Relaxed structures: BaLa2SnO6

In BaLa2SnO6, one Sn atom in 4 was replaced by Ti, V or Pb. All runs used one cell of 40 atoms, in which the atoms and the lattice relaxed.

Ti substituting for Sn in BaLa2SnO6 (P21/c), 1 in 4, relaxed in HSE06:
40
Lattice="-5.8042 6.3179 -0.0365 -5.8013 -6.3152 -0.0174 0.0392 -0.0132 8.7515" pbc="T T T"
Sn -5.802 -3.157 -0.022
Ba -8.704 0.002 -0.04
Ba -2.901 0.001 -0.013
Sn -5.804 3.16 -0.032
O -4.012 -4.088 0.212
O -4.045 2.18 0.234
O -4.897 -1.528 1.003
O -4.897 4.779 1
O -6.569 -3.913 1.786
O -6.581 2.42 1.782
La -8.75 -2.95 1.947
La -2.953 -2.929 1.978
La -5.796 -6.119 2.412
La -5.69 0.223 2.41
O -7.898 -0.763 2.542
O -2.162 -0.718 2.619
O -9.593 1.633 3.321
O -3.766 1.56 3.381
O -10.471 -0.954 4.089
O -4.564 -0.945 4.134
Sn -8.685 -0.005 4.335
Ba -5.784 3.153 4.344
Ba -5.782 -3.163 4.354
Ti -2.882 -0.006 4.362
O -6.898 0.945 4.582
O -1.2 0.933 4.59
O -1.998 -1.572 5.344
O -7.777 -1.642 5.35
O -3.602 0.706 6.105
O -9.471 0.754 6.128
La -5.769 -0.208 6.295
La -5.878 6.083 6.278
La -8.619 2.941 6.724
La -2.81 2.917 6.746
O -4.996 -2.414 6.921
O -4.987 3.886 6.906
O -6.668 -4.799 7.704
O -6.671 1.527 7.688
O -7.553 -2.239 8.495
O -7.523 4.126 8.453

Ti substituting for Sn in BaLa2SnO6 (P21/c), 1 in 4, relaxed in PBEsol:
40
Lattice="-5.7792 6.3225 -0.0411 -5.7711 -6.315 -0.0231 0.0472 -0.0125 8.6653" pbc="T T T"
Sn -5.773 -3.156 -0.028
Ba -8.663 0.006 -0.048
Ba -2.888 0.002 -0.016
Sn -5.777 3.163 -0.037
O -3.972 -4.09 0.211
O -4.017 2.172 0.243
O -4.863 -1.516 0.987
O -4.863 4.793 0.986
O -6.547 -3.902 1.788
O -6.564 2.436 1.785
La -8.715 -2.929 1.934
La -2.944 -2.908 1.968
La -5.761 -6.101 2.374
La -5.648 0.246 2.372
O -7.843 -0.749 2.483
O -2.151 -0.699 2.567
O -9.556 1.647 3.281
O -3.751 1.571 3.359
O -10.431 -0.957 4.032
O -4.552 -0.943 4.085
Ba -5.75 -3.162 4.305
Sn -8.639 -0.001 4.284
Ti -2.864 -0.004 4.317
Ba -5.754 3.157 4.296
O -1.176 0.934 4.548
O -6.847 0.956 4.537
O -7.722 -1.648 5.288
O -1.977 -1.58 5.274
O -9.435 0.748 6.086
O -3.577 0.69 6.066
La -5.738 -0.222 6.236
La -5.859 6.068 6.22
La -8.563 2.928 6.635
La -2.784 2.899 6.666
O -4.952 -2.422 6.822
O -4.944 3.878 6.807
O -6.636 -4.808 7.623
O -6.645 1.521 7.606
O -7.49 4.142 8.349
O -7.527 -2.234 8.399

Ti substituting for Sn in BaLa2SnO6 (P21/c), 1 in 4, relaxed in r2SCAN:
40
Lattice="-5.8188 6.3516 -0.0392 -5.8122 -6.3455 -0.0209 0.0441 -0.0127 8.7207" pbc="T T T"
Sn -5.814 -3.171 -0.025
Ba -8.723 0.005 -0.045
Ba -2.908 0.002 -0.015
Sn -5.817 3.177 -0.035
O -4.022 -4.108 0.226
O -4.063 2.186 0.256
O -4.915 -1.528 0.984
O -4.913 4.809 0.983
O -6.588 -3.915 1.788
O -6.607 2.452 1.783
La -8.773 -2.947 1.955
La -2.964 -2.927 1.988
La -5.799 -6.133 2.383
La -5.695 0.243 2.38
O -7.906 -0.746 2.515
O -2.162 -0.701 2.591
O -9.607 1.649 3.318
O -3.768 1.579 3.386
O -10.485 -0.96 4.051
O -4.574 -0.949 4.101
Ba -5.792 -3.178 4.335
Sn -8.701 -0.002 4.315
Ti -2.886 -0.005 4.345
Ba -5.795 3.171 4.326
O -1.198 0.939 4.59
O -6.917 0.956 4.579
O -7.796 -1.652 5.312
O -2.003 -1.589 5.304
O -9.496 0.742 6.116
O -3.609 0.691 6.1
La -5.785 -0.222 6.287
La -5.895 6.099 6.271
La -8.629 2.943 6.676
La -2.807 2.917 6.703
O -4.995 -2.44 6.882
O -4.983 3.89 6.868
O -6.669 -4.827 7.686
O -6.677 1.533 7.669
O -7.562 -2.247 8.444
O -7.527 4.156 8.395

V substituting for Sn in BaLa2SnO6 (P21/c), 1 in 4, spin-polarized, relaxed in HSE06:
40
Lattice="-5.8146 6.3291 -0.0325 -5.7632 -6.2818 -0.0107 0.0311 -0.0152 8.7637" pbc="T T T"
Sn -5.776 -3.129 -0.016
Ba -8.683 0.035 -0.032
Ba -2.894 0.012 -0.011
Sn -5.802 3.176 -0.027
O -3.992 -4.067 0.223
O -4.056 2.18 0.238
O -4.879 -1.504 1.019
O -4.898 4.784 1.015
O -6.54 -3.885 1.797
O -6.583 2.428 1.782
La -8.716 -2.922 1.958
La -2.932 -2.902 1.995
La -5.765 -6.097 2.405
La -5.662 0.262 2.415
O -7.893 -0.724 2.552
O -2.132 -0.713 2.62
O -3.791 1.575 3.371
O -9.571 1.687 3.362
O -10.48 -0.881 4.117
O -4.459 -0.935 4.142
Sn -8.668 0.028 4.349
Ba -5.761 -3.137 4.366
V -2.879 0.004 4.371
Ba -5.786 3.169 4.355
O -6.856 0.936 4.581
O -1.299 0.944 4.6
O -7.764 -1.632 5.337
O -1.967 -1.566 5.371
O -3.626 0.721 6.122
O -9.443 0.78 6.147
La -5.756 -0.177 6.327
La -5.91 6.075 6.294
La -2.826 2.911 6.747
La -8.62 2.977 6.741
O -4.981 -2.388 6.934
O -4.99 3.909 6.927
O -6.642 -4.769 7.712
O -6.674 1.553 7.695
O -7.529 -2.207 8.508
O -7.517 4.157 8.472

V substituting for Sn in BaLa2SnO6 (P21/c), 1 in 4, spin-polarized, relaxed in PBEsol:
40
Lattice="-5.7915 6.3378 -0.0372 -5.73 -6.2811 -0.015 0.038 -0.0156 8.6716" pbc="T T T"
Sn -5.745 -3.126 -0.021
Ba -8.641 0.043 -0.039
Ba -2.88 0.014 -0.013
Sn -5.776 3.183 -0.032
O -3.952 -4.07 0.224
O -4.029 2.171 0.246
O -4.843 -1.492 1.006
O -4.865 4.8 1.002
O -6.518 -3.873 1.799
O -6.565 2.446 1.785
La -8.68 -2.898 1.947
La -2.92 -2.881 1.986
La -5.729 -6.078 2.367
La -5.618 0.285 2.378
O -7.833 -0.707 2.491
O -2.125 -0.691 2.573
O -9.536 1.704 3.321
O -3.767 1.588 3.355
O -10.439 -0.881 4.057
O -4.455 -0.931 4.094
Ba -5.726 -3.134 4.315
Sn -8.622 0.035 4.297
V -2.861 0.006 4.323
Ba -5.757 3.175 4.304
O -6.805 0.951 4.536
O -1.268 0.944 4.552
O -7.708 -1.635 5.272
O -1.955 -1.575 5.29
O -3.598 0.704 6.072
O -9.411 0.776 6.102
La -5.896 6.066 6.23
La -5.724 -0.191 6.263
La -8.565 2.968 6.646
La -2.803 2.894 6.66
O -4.935 -2.395 6.831
O -4.95 3.904 6.823
O -6.61 -4.776 7.624
O -6.65 1.55 7.607
O -7.501 -2.199 8.406
O -7.485 4.179 8.362

V substituting for Sn in BaLa2SnO6 (P21/c), 1 in 4, spin-polarized, relaxed in r2SCAN:
40
Lattice="-5.8332 6.3663 -0.0354 -5.7708 -6.3088 -0.0127 0.0349 -0.0159 8.7322" pbc="T T T"
Sn -5.786 -3.14 -0.018
Ba -8.703 0.043 -0.036
Ba -2.901 0.014 -0.012
Sn -5.818 3.198 -0.03
O -4.002 -4.087 0.24
O -4.076 2.187 0.258
O -4.896 -1.502 1.003
O -4.915 4.814 1
O -6.559 -3.884 1.799
O -6.611 2.461 1.783
La -8.738 -2.915 1.967
La -2.94 -2.897 2.006
La -5.764 -6.107 2.376
La -5.67 0.284 2.387
O -7.904 -0.702 2.524
O -2.129 -0.695 2.595
O -3.794 1.594 3.376
O -9.584 1.712 3.365
O -10.499 -0.877 4.083
O -4.468 -0.94 4.109
Ba -5.769 -3.148 4.348
Sn -8.686 0.035 4.33
Ba -5.8 3.19 4.336
V -2.884 0.006 4.354
O -6.872 0.947 4.577
O -1.299 0.952 4.599
O -7.787 -1.641 5.295
O -1.973 -1.581 5.332
O -3.638 0.708 6.113
O -9.467 0.772 6.137
La -5.774 -0.189 6.32
La -5.931 6.095 6.286
La -2.827 2.91 6.702
La -8.633 2.985 6.693
O -4.979 -2.412 6.896
O -4.99 3.918 6.89
O -6.642 -4.794 7.692
O -6.685 1.565 7.673
O -7.524 4.193 8.415
O -7.536 -2.209 8.455

Pb substituting for Sn in BaLa2SnO6 (P21/c), 1 in 4, relaxed in HSE06:
40
Lattice="-5.8745 6.3565 -0.0212 -5.8494 -6.3336 -0.0308 0.0378 0.0065 8.8407" pbc="T T T"
Sn -5.856 -3.161 -0.028
Ba -8.793 0.017 -0.039
Ba -2.931 0.006 -0.013
Sn -5.868 3.184 -0.024
O -4.086 -4.145 0.225
O -4.077 2.236 0.216
O -4.937 -1.54 1.017
O -4.95 4.814 1.007
O -6.646 -3.923 1.776
O -6.655 2.413 1.774
La -2.96 -2.972 1.944
La -8.828 -2.931 1.923
La -5.751 -6.116 2.398
La -5.827 0.227 2.397
O -2.08 -0.79 2.531
O -8.005 -0.725 2.558
O -3.879 1.695 3.326
O -9.69 1.657 3.354
O -10.549 -0.937 4.134
O -4.779 -0.94 4.165
Ba -5.837 -3.158 4.392
Sn -8.774 0.02 4.381
Pb -2.912 0.009 4.407
Ba -5.849 3.187 4.397
O -6.999 0.978 4.629
O -1.045 0.958 4.65
O -7.858 -1.616 5.409
O -1.946 -1.677 5.489
O -9.543 0.766 6.205
O -3.744 0.808 6.284
La -5.923 -0.2 6.386
La -5.872 6.148 6.397
La -8.72 2.972 6.84
La -2.865 2.99 6.871
O -5.028 -2.393 7.008
O -5.043 3.961 7.019
O -6.737 -4.776 7.767
O -6.749 1.56 7.787
O -7.587 -2.17 8.558
O -7.622 4.139 8.577

Pb substituting for Sn in BaLa2SnO6 (P21/c), 1 in 4, relaxed in PBEsol:
40
Lattice="-5.8513 6.3618 -0.0262 -5.8273 -6.3397 -0.0353 0.0452 0.0062 8.7523" pbc="T T T"
Sn -5.833 -3.164 -0.033
Ba -8.759 0.017 -0.046
Ba -2.92 0.006 -0.015
Sn -5.845 3.186 -0.029
O -4.059 -4.158 0.229
O -4.043 2.234 0.216
O -4.903 -1.53 0.998
O -4.919 4.831 0.982
O -6.629 -3.912 1.783
O -6.636 2.431 1.783
La -2.954 -2.958 1.932
La -8.8 -2.912 1.907
La -5.716 -6.102 2.358
La -5.795 0.245 2.355
O -2.052 -0.783 2.473
O -7.963 -0.709 2.495
O -9.661 1.67 3.319
O -3.873 1.708 3.287
O -10.516 -0.949 4.071
O -4.786 -0.943 4.114
Ba -5.811 -3.161 4.343
Sn -8.736 0.02 4.33
Ba -5.823 3.19 4.348
Pb -2.897 0.009 4.361
O -6.957 0.988 4.589
O -1.008 0.961 4.607
O -7.812 -1.631 5.341
O -1.921 -1.691 5.434
O -9.51 0.748 6.165
O -3.742 0.8 6.249
La -5.905 -0.22 6.328
La -5.85 6.134 6.341
La -8.673 2.952 6.753
La -2.84 2.976 6.789
O -4.992 -2.411 6.903
O -5.01 3.948 6.913
O -6.718 -4.792 7.688
O -6.727 1.548 7.713
O -7.562 -2.164 8.457
O -7.603 4.145 8.479

Pb substituting for Sn in BaLa2SnO6 (P21/c), 1 in 4, relaxed in r2SCAN:
40
Lattice="-5.8886 6.3911 -0.0245 -5.8636 -6.3681 -0.0339 0.0428 0.0064 8.8064" pbc="T T T"
Sn -5.87 -3.178 -0.032
Ba -8.814 0.017 -0.044
Ba -2.938 0.006 -0.015
Sn -5.882 3.201 -0.027
O -4.104 -4.175 0.243
O -4.088 2.249 0.23
O -4.952 -1.543 0.995
O -4.969 4.849 0.978
O -6.668 -3.923 1.781
O -6.673 2.448 1.781
La -8.854 -2.927 1.928
La -2.971 -2.976 1.952
La -5.755 -6.132 2.367
La -5.834 0.244 2.362
O -2.071 -0.783 2.501
O -8.017 -0.704 2.528
O -3.88 1.714 3.32
O -9.705 1.673 3.354
O -10.565 -0.949 4.088
O -4.795 -0.946 4.129
Ba -5.848 -3.175 4.372
Sn -8.793 0.02 4.359
Pb -2.917 0.009 4.389
Ba -5.861 3.205 4.376
O -7.021 0.99 4.631
O -1.038 0.964 4.649
O -7.88 -1.632 5.365
O -1.953 -1.696 5.457
O -9.569 0.745 6.191
O -3.762 0.8 6.276
La -5.942 -0.218 6.377
La -5.888 6.165 6.391
La -8.731 2.968 6.791
La -2.863 2.993 6.825
O -5.029 -2.427 6.962
O -5.049 3.961 6.971
O -6.745 -4.807 7.748
O -6.753 1.56 7.774
O -7.593 -2.175 8.5
O -7.634 4.16 8.523
